Relaxed structures: SnO

In SnO, every O atom was replaced by S or Se. Each began in the structure of SnO, and the atoms and the lattice relaxed within its symmetry.

SnS (P4/nmm), unstable to distortion according to a learned potential, relaxed in LDA (SIESTA):
{"group": "P4/nmm", "origin": 2, "cell": {"a": 4.837, "c": 4.048}, "sites": [["S", "2a", 0.25, 0.75, 0], ["Sn", "2c", 0.25, 0.25, 0.6884]]}

SnSe (P4/nmm), unstable to distortion according to a learned potential, relaxed in LDA (SIESTA):
{"group": "P4/nmm", "origin": 2, "cell": {"a": 5.103, "c": 4.019}, "sites": [["Se", "2a", 0.25, 0.75, 0], ["Sn", "2c", 0.25, 0.25, 0.6671]]}
